Relaxed structures: PbZnSe2

In PbZnSe2, every Se atom was replaced by S or Te. Each began in the structure of PbZnSe2, and the atoms and the lattice relaxed within its symmetry.

PbZnSe2 (P63mc), relaxed in rVV10:
{"group": "P6_3mc", "cell": {"a": 4.117, "c": 15.422}, "sites": [["Pb", "2b", "1/3", "2/3", 0.1749], ["Se", "2b", "1/3", "2/3", 0.5691], ["Se", "2b", "1/3", "2/3", 0.8504], ["Zn", "2b", "1/3", "2/3", 0.4056]]}

PbZnTe2 (P63mc), relaxed in rVV10:
{"group": "P6_3mc", "cell": {"a": 4.4, "c": 16.358}, "sites": [["Pb", "2b", "1/3", "2/3", 0.1772], ["Te", "2b", "1/3", "2/3", 0.5707], ["Te", "2b", "1/3", "2/3", 0.8474], ["Zn", "2b", "1/3", "2/3", 0.4047]]}

PbZnS2 (P63mc), held on the lattice of PbZnSe2, relaxed in rVV10:
{"group": "P6_3mc", "cell": {"a": 4.117, "c": 15.423}, "sites": [["Pb", "2b", "1/3", "2/3", 0.1649], ["S", "2b", "1/3", "2/3", 0.5687], ["S", "2b", "1/3", "2/3", 0.8613], ["Zn", "2b", "1/3", "2/3", 0.4051]]}
